Relaxed structures: MgHg2S3

In MgHg2S3, a fraction x of the S atoms was replaced by Se. Every composition used one cell of 12 atoms with 6 of these sites, and the atoms and the lattice relaxed.

MgHg2S3 (Cm), relaxed in r2SCAN (our DFT code):
{"group": "Cm", "cell": {"a": 7.155, "b": 12.393, "c": 7.135, "beta": 109.52}, "sites": [["Hg", "2a", 0.1627, 0, 0.4975], ["Hg", "2a", 0.1671, 0.5, 0.0028], ["Hg", "4b", 0.167, 0.3309, 0.4969], ["Mg", "4b", 0.1679, 0.1663, 0.0041], ["S", "2a", 0.0419, 0.5, 0.6217], ["S", "2a", 0.0495, 0, 0.1173], ["S", "4b", 0.0333, 0.3273, 0.1163], ["S", "4b", 0.0453, 0.1659, 0.6389]]}

MgHg2S3 (Cm), relaxed in PBEsol (our DFT code):
{"group": "Cm", "cell": {"a": 7.114, "b": 12.321, "c": 7.08, "beta": 109.56}, "sites": [["Hg", "2a", 0.1664, 0.5, 0.998], ["Hg", "2a", 0.1697, 0, 0.5017], ["Hg", "4b", 0.1667, 0.3309, 0.5022], ["Mg", "4b", 0.1652, 0.1663, 0.9956], ["S", "2a", 0.2859, 0, 0.8818], ["S", "2a", 0.2916, 0.5, 0.3787], ["S", "4b", 0.289, 0.1659, 0.3636], ["S", "4b", 0.2983, 0.3286, 0.8826]]}

MgHg2S3 (Cm), relaxed in N12 (VASP):
{"group": "Cm", "cell": {"a": 7.108, "b": 12.314, "c": 7.085, "beta": 109.52}, "sites": [["Hg", "2a", 0.1641, 0, 0.5021], ["Hg", "2a", 0.1701, 0.5, 0.0028], ["Hg", "4b", 0.1652, 0.3302, 0.4943], ["Mg", "4b", 0.1678, 0.1661, 0.0045], ["S", "2a", 0.0429, 0.5, 0.6215], ["S", "2a", 0.0523, 0, 0.1193], ["S", "4b", 0.0321, 0.3268, 0.1138], ["S", "4b", 0.0444, 0.1662, 0.6404]]}

MgHg2S3 (Cm), relaxed in r2SCAN+rVV10+SOC (our DFT code):
{"group": "Cm", "cell": {"a": 7.106, "b": 12.309, "c": 7.081, "beta": 109.53}, "sites": [["Hg", "2a", 0.1626, 0, 0.4977], ["Hg", "2a", 0.167, 0.5, 0.0029], ["Hg", "4b", 0.1671, 0.3311, 0.4971], ["Mg", "4b", 0.1681, 0.1663, 0.0044], ["S", "2a", 0.0417, 0.5, 0.6216], ["S", "2a", 0.0486, 0, 0.1176], ["S", "4b", 0.0339, 0.3278, 0.1167], ["S", "4b", 0.0451, 0.166, 0.6379]]}

MgHg2S3 (Cm), relaxed in B3PW91 (VASP):
{"group": "Cm", "cell": {"a": 7.177, "b": 12.436, "c": 7.156, "beta": 109.5}, "sites": [["Hg", "2a", 0.1661, 0.5, 0.9974], ["Hg", "2a", 0.17, 0, 0.5021], ["Hg", "4b", 0.1666, 0.3307, 0.5028], ["Mg", "4b", 0.1655, 0.1663, 0.9962], ["S", "2a", 0.2837, 0, 0.8826], ["S", "2a", 0.2913, 0.5, 0.3783], ["S", "4b", 0.2882, 0.1659, 0.3614], ["S", "4b", 0.3, 0.3273, 0.8836]]}

MgHg2S3 (Cm), relaxed in LDA (SIESTA):
{"group": "Cm", "cell": {"a": 7.056, "b": 12.234, "c": 6.932, "beta": 109.64}, "sites": [["Hg", "2a", 0.1673, 0.5, 0.9986], ["Hg", "2a", 0.1704, 0, 0.5035], ["Hg", "4b", 0.1645, 0.3277, 0.5012], ["Mg", "4b", 0.1695, 0.1664, 0.007], ["S", "2a", 0.0434, 0.5, 0.6165], ["S", "2a", 0.0455, 0, 0.1184], ["S", "4b", 0.0364, 0.3301, 0.1161], ["S", "4b", 0.0405, 0.1642, 0.6331]]}

Mg2Hg4SeS5 (P1), relaxed in PBEsol (our DFT code):
12
Lattice="-4.1407 -0.0151 -5.852 -4.1052 -0.0118 5.8269 2.0453 6.2183 2.9277" pbc="T T T"
Mg -2.056 2.151 -2.89
S -4.088 2.084 -1.514
Hg -4.083 0.011 -0.036
Hg -4.144 4.127 -0.01
Se -6.251 0.04 1.453
S -6.192 4.127 1.505
S -2.084 4.117 1.477
Hg -2.058 2.032 2.922
Mg 1.989 6.213 2.858
S 0.04 6.199 4.346
S -4.166 1.993 4.358
Hg -4.102 4.056 5.846

Mg2Hg4SeS5 (P1), relaxed in r2SCAN+rVV10+SOC (our DFT code):
12
Lattice="-4.1385 -0.0185 -5.8474 -4.1034 -0.0095 5.8226 2.0451 6.2135 2.9284" pbc="T T T"
Mg -2.056 2.144 -2.888
S -4.078 2.084 -1.516
Hg -4.081 0.007 -0.037
Hg -4.15 4.125 -0.006
Se -6.251 0.048 1.45
S -6.19 4.123 1.519
S -2.082 4.112 1.475
Hg -2.058 2.031 2.927
Mg 1.992 6.207 2.863
S 0.048 6.198 4.34
S -4.174 1.982 4.355
Hg -4.093 4.053 5.836

Mg2Hg4SeS5 (P1), relaxed in HSE06 (VASP):
12
Lattice="-4.1671 -0.0187 -5.8904 -4.1375 -0.0115 5.8694 2.0606 6.2572 2.949" pbc="T T T"
Mg -2.071 2.159 -2.907
S -4.103 2.094 -1.529
Hg -4.116 0.009 -0.03
Hg -4.178 4.149 -0.005
Se -6.301 0.051 1.462
S -6.234 4.15 1.536
S -2.097 4.141 1.488
Hg -2.076 2.042 2.947
Mg 2.005 6.251 2.882
S -4.208 1.993 4.391
S 0.052 6.238 4.369
Hg -4.131 4.088 5.885

MgHg2Se2S (P1), relaxed in PBEsol (our DFT code):
12
Lattice="-4.2345 -0.0149 -5.9808 -4.2006 -0.0156 5.9569 2.0939 6.3625 2.99" pbc="T T T"
Se -4.16 2.143 -1.538
Hg -4.162 0.014 0.031
Hg -4.295 4.293 0.002
Se -6.387 0.037 1.466
S -6.342 4.244 1.526
Se -2.132 4.211 1.516
Mg -6.293 2.192 2.876
Hg -2.103 1.997 2.975
Mg 2.029 6.277 2.982
S 0.04 6.324 4.439
Se -4.276 2.024 4.475
Hg -4.158 4.222 5.967

MgHg2Se2S (P1), relaxed in N12 (VASP):
12
Lattice="-4.2433 -0.016 -5.9947 -4.2139 -0.0181 5.974 2.1009 6.3731 2.9962" pbc="T T T"
Se -4.151 2.147 -1.547
Hg -4.168 0.018 0.042
Hg -4.321 4.292 0.017
Se -6.415 0.064 1.469
Se -2.138 4.218 1.524
S -6.366 4.247 1.563
Mg -6.313 2.207 2.891
Hg -2.099 1.991 2.981
Mg 2.035 6.279 2.985
S 0.073 6.322 4.435
Se -4.296 2.001 4.476
Hg -4.185 4.227 5.962

MgHg2Se2S (P1), relaxed in r2SCAN+rVV10+SOC (our DFT code):
12
Lattice="-4.2313 -0.0154 -5.9727 -4.1976 -0.0152 5.9489 2.0924 6.3494 2.9864" pbc="T T T"
Se -4.152 2.143 -1.537
Hg -4.154 0.013 0.03
Hg -4.308 4.289 0.01
Se -6.384 0.046 1.461
S -6.345 4.232 1.539
Se -2.133 4.202 1.51
Mg -6.29 2.183 2.878
Hg -2.099 1.992 2.974
Mg 2.035 6.265 2.98
S 0.053 6.31 4.426
Se -4.277 2.009 4.465
Hg -4.155 4.212 5.948

MgHg2Se2S (P1), relaxed in B3PW91 (VASP):
12
Lattice="-4.2759 -0.0155 -6.036 -4.2471 -0.0163 6.0157 2.1151 6.417 3.0175" pbc="T T T"
Se -4.196 2.159 -1.561
Hg -4.21 0.017 0.035
Hg -4.342 4.324 0.001
Se -6.46 0.051 1.483
Se -2.154 4.251 1.528
S -6.404 4.275 1.566
Mg -6.363 2.208 2.916
Hg -2.131 2.02 3.005
Mg 2.054 6.33 3.012
Se -4.33 2.026 4.515
S 0.055 6.378 4.47
Hg -4.205 4.257 6.021

MgHg2Se2S (P1), relaxed in HSE06 (VASP):
12
Lattice="-4.2618 -0.0164 -6.0203 -4.2307 -0.0163 5.9984 2.1089 6.3963 3.0102" pbc="T T T"
Se -4.184 2.151 -1.555
Hg -4.194 0.015 0.034
Hg -4.327 4.309 0
Se -6.434 0.048 1.478
Se -2.146 4.237 1.523
S -6.381 4.26 1.557
Mg -6.34 2.199 2.908
Hg -2.122 2.014 2.994
Mg 2.049 6.311 3.004
Se -4.311 2.022 4.502
S 0.054 6.357 4.46
Hg -4.188 4.242 6.006

MgHg2Se2S (P1), relaxed in LDA (SIESTA):
12
Lattice="-4.2021 -0.0162 -5.919 -4.0961 -0.0149 5.844 2.0787 6.308 2.96" pbc="T T T"
Se -4.132 2.158 -1.546
Hg -4.05 0.077 -0.012
Hg -4.189 4.282 -0.017
Se -6.269 -0.015 1.397
S -6.229 4.182 1.453
Se -2.109 4.191 1.528
Mg -6.174 2.126 2.77
Hg -2.064 1.958 2.898
Mg 2.031 6.217 2.923
Se -4.203 2.023 4.397
S 0.063 6.27 4.38
Hg -4.062 4.178 5.905

Mg2Hg4Se5S (P1), relaxed in PBEsol (our DFT code):
12
Lattice="-4.2647 -0.0141 -6.0319 -4.2322 -0.0146 6.009 2.1073 6.4084 3.0156" pbc="T T T"
Se -4.212 2.143 -1.554
Hg -4.27 4.333 -0.052
Hg -4.197 0.011 0.017
Se -6.42 0.025 1.475
Se -2.148 4.246 1.524
Se -6.381 4.27 1.552
Hg -2.128 2.03 2.988
Mg -6.342 2.117 2.962
Mg 2.04 6.402 3.067
Se -4.294 2.041 4.513
S 0.019 6.397 4.474
Hg -4.229 4.248 5.987

Mg2Hg4Se5S (P1), relaxed in r2SCAN+rVV10+SOC (our DFT code):
12
Lattice="-4.2608 -0.0144 -6.0205 -4.2255 -0.0157 5.9955 2.1065 6.3985 3.0095" pbc="T T T"
Se -4.199 2.138 -1.553
Hg -4.275 4.329 -0.055
Hg -4.19 0.006 0.02
Se -6.416 0.034 1.47
Se -2.149 4.237 1.521
Se -6.375 4.261 1.556
Hg -2.125 2.025 2.99
Mg -6.334 2.114 2.955
Mg 2.049 6.391 3.057
Se -4.296 2.029 4.502
S 0.036 6.389 4.457
Hg -4.222 4.242 5.969

MgHg2Se3 (Cm), relaxed in PBEsol (our DFT code):
{"group": "Cm", "cell": {"a": 7.446, "b": 12.893, "c": 7.411, "beta": 109.58}, "sites": [["Hg", "2a", 0.1637, 0, 0.4989], ["Hg", "2a", 0.1667, 0.5, 0.0003], ["Hg", "4b", 0.1668, 0.3313, 0.4982], ["Mg", "4b", 0.1684, 0.1664, 0.0048], ["Se", "2a", 0.0411, 0.5, 0.6211], ["Se", "2a", 0.046, 0, 0.1195], ["Se", "4b", 0.0365, 0.3297, 0.1186], ["Se", "4b", 0.0438, 0.1661, 0.6344]]}

MgHg2Se3 (Cm), relaxed in N12 (VASP):
{"group": "Cm", "cell": {"a": 7.468, "b": 12.935, "c": 7.438, "beta": 109.55}, "sites": [["Hg", "2a", 0.1665, 0.5, 0.9996], ["Hg", "2a", 0.1697, 0, 0.5011], ["Hg", "4b", 0.1665, 0.3305, 0.5027], ["Mg", "4b", 0.1652, 0.1663, 0.9948], ["Se", "2a", 0.2848, 0, 0.882], ["Se", "2a", 0.2917, 0.5, 0.3796], ["Se", "4b", 0.2885, 0.1659, 0.362], ["Se", "4b", 0.2993, 0.328, 0.8835]]}

MgHg2Se3 (Cm), relaxed in r2SCAN+rVV10+SOC (our DFT code):
{"group": "Cm", "cell": {"a": 7.429, "b": 12.867, "c": 7.398, "beta": 109.55}, "sites": [["Hg", "2a", 0.1664, 0.5, 0.9986], ["Hg", "2a", 0.1709, 0, 0.5016], ["Hg", "4b", 0.1662, 0.3316, 0.5024], ["Mg", "4b", 0.165, 0.1663, 0.9951], ["Se", "2a", 0.2863, 0, 0.8813], ["Se", "2a", 0.2924, 0.5, 0.3788], ["Se", "4b", 0.2888, 0.1663, 0.3642], ["Se", "4b", 0.2978, 0.329, 0.8823]]}

MgHg2Se3 (Cm), relaxed in B3PW91 (VASP):
{"group": "Cm", "cell": {"a": 7.509, "b": 13.009, "c": 7.482, "beta": 109.51}, "sites": [["Hg", "2a", 0.1664, 0.5, 0.9989], ["Hg", "2a", 0.1699, 0, 0.5015], ["Hg", "4b", 0.1665, 0.3311, 0.5023], ["Mg", "4b", 0.1653, 0.1664, 0.9957], ["Se", "2a", 0.2854, 0, 0.8814], ["Se", "2a", 0.2918, 0.5, 0.3785], ["Se", "4b", 0.2888, 0.1661, 0.3636], ["Se", "4b", 0.2985, 0.3285, 0.8824]]}

MgHg2Se3 (Cm), relaxed in HSE06 (VASP):
{"group": "Cm", "cell": {"a": 7.488, "b": 12.965, "c": 7.458, "beta": 109.56}, "sites": [["Hg", "2a", 0.1635, 0, 0.4986], ["Hg", "2a", 0.1668, 0.5, 0.001], ["Hg", "4b", 0.1669, 0.3312, 0.4978], ["Mg", "4b", 0.168, 0.1664, 0.0042], ["Se", "2a", 0.0414, 0.5, 0.6215], ["Se", "2a", 0.0476, 0, 0.1188], ["Se", "4b", 0.0351, 0.3287, 0.1179], ["Se", "4b", 0.0445, 0.1661, 0.636]]}

MgHg2Se3 (Cm), relaxed in LDA (SIESTA):
{"group": "Cm", "cell": {"a": 7.377, "b": 12.786, "c": 7.257, "beta": 109.6}, "sites": [["Hg", "2a", 0.167, 0.5, 0.9958], ["Hg", "2a", 0.1684, 0, 0.5031], ["Hg", "4b", 0.1651, 0.3286, 0.5015], ["Mg", "4b", 0.1699, 0.1666, 0.0074], ["Se", "2a", 0.0416, 0.5, 0.6159], ["Se", "2a", 0.0442, 0, 0.1191], ["Se", "4b", 0.038, 0.3312, 0.1176], ["Se", "4b", 0.0406, 0.1647, 0.6324]]}
